Orthorhombic In3VO4 from first principles

This crystal was modelled from Tl3VO4 (Imm2) by replacing Tl by In.

We optimised the atoms and lattice with plane-wave PBEsol in VASP, keeping the symmetry. We then ran the hybrid HSE06 (VASP) on the result. For comparison we relaxed it with the machine-learned potential PET-OMAD-S and r2SCAN (GPAW).

Computing times, on virtual CPUs of a shared Intel Xeon server
Method | k-points | One run
PBEsol (VASP) | 6×6×6 | not given
r2SCAN (GPAW) | 6×6×6 | 9.2 min on 8 CPUs
rMGGAC (VASP) | 6×6×6 | not given
r2SCANh (VASP) | 3×3×3 | not given
HSE06 (VASP) | 3×3×3 | not given
PET-OMAD-S | n/a | under 1 s on 1 CPU
One run is the wall time to compute the 8-atom cell from scratch, at fixed geometry with those k-points, plus any analysis of its bands, orbitals and charges, which differs between methods.

A machine-learned potential finds that this structure, once disturbed, distorts and gains at least 11 meV per atom.

Band gap (eV): PBEsol gives 0.98, HSE06 gives 1.45, r2SCAN gives 1.21
Formation energy (eV/atom): PBEsol gives −1.523
Volume per atom (Å³): PBEsol gives 17.90, PET-OMAD-S gives 18.43, r2SCAN gives 18.50
Harmonic-mean electron mass (m_e): PBEsol gives 0.575
Harmonic-mean hole mass (m_e): PBEsol gives 0.37
Highest TO phonon at Γ (cm⁻¹): PBEsol gives 798, PET-OMAD-S gives 797

In PBEsol the gap is indirect; the valence edge is mainly In s and O p; the conduction edge is mainly V d and In p.

At 0 K, PBEsol finds it unstable against strain.

Orthorhombic, Imm2 (No. 44), with a = 5.737 Å, b = 7.646 Å, c = 6.530 Å
O 4c (0.239, 0, 0.327), 4d (0, 0.316, 0.114)
V 2b (1/2, 0, 0.464)
In 2a (0, 0, 0.001), 4d (0, 0.243, 0.458)

V has 4 O at 1.71 to 1.74 Å.